Relaxed structures: Mo6PtAl

In Mo6PtAl, one Al atom in 4 was replaced by Ge or In. All runs used one cell of 32 atoms, in which the atoms and the lattice relaxed.

Ge substituting for Al in Mo6PtAl (Pm-3), 1 in 4, relaxed in PBEsol (Quantum ESPRESSO):
{"group": "Im-3", "cell": {"a": 9.869}, "sites": [["Al", "6b", 0, 0, 0.5], ["Ge", "2a", 0, 0, 0], ["Mo", "24g", 0, 0.1229, 0.25], ["Mo", "24g", 0, 0.3774, 0.2502], ["Pt", "8c", 0.25, 0.25, 0.25]]}

In substituting for Al in Mo6PtAl (Pm-3), 1 in 4, relaxed in PBEsol (Quantum ESPRESSO):
{"group": "Im-3", "cell": {"a": 9.904}, "sites": [["Al", "6b", 0, 0, 0.5], ["In", "2a", 0, 0, 0], ["Mo", "24g", 0, 0.1239, 0.255], ["Mo", "24g", 0, 0.3774, 0.25], ["Pt", "8c", 0.25, 0.25, 0.25]]}
